Relaxed structures: Sn2PtS2Se4

Sheets with different numbers of layers were taken from layered Sn2PtS2Se4, stacked as in the bulk. Each sheet stands free in vacuum, and its atoms and in-plane lattice relaxed.

A sheet of Sn2PtS2Se4 (Cm), 1 layer, relaxed in PBE+D3(BJ) (GPAW):
9
Lattice="9.7979 -0.004 0 -0.7092 3.6639 0 0 0 16.167" pbc="T T F"
Se 8.294 1.606 6.415
S 2.096 0.406 6.555
Se 4.992 2.867 6.582
Pt 6.32 1.223 7.951
Sn 9.078 3.658 7.97
Sn 2.77 2.437 8.058
S 6.865 3.23 9.209
Se 4.383 0.848 9.527
Se 0.644 2.025 9.655

A sheet of Sn2PtS2Se4 (Cm), 2 layers, relaxed in PBE+D3(BJ) (GPAW):
18
Lattice="9.831 -0.0014 0 -0.7107 3.6714 0 0 0 21.8058" pbc="T T F"
Se 8.301 1.607 6.388
S 2.06 0.399 6.477
Se 5.018 2.876 6.537
Pt 6.323 1.224 7.921
Sn 9.082 3.662 7.932
Sn 2.755 2.438 7.957
S 6.867 3.234 9.183
Se 4.349 0.842 9.44
Se 0.653 2.031 9.589
Se 2.239 0.433 12.25
S 8.381 1.622 12.242
Se 4.859 2.845 12.16
Pt 2.841 2.454 13.629
Sn 6.314 1.222 13.73
Sn 9.102 3.666 13.703
S 4.068 0.788 14.912
Se 0.883 2.075 15.168
Se 7.014 3.262 15.376
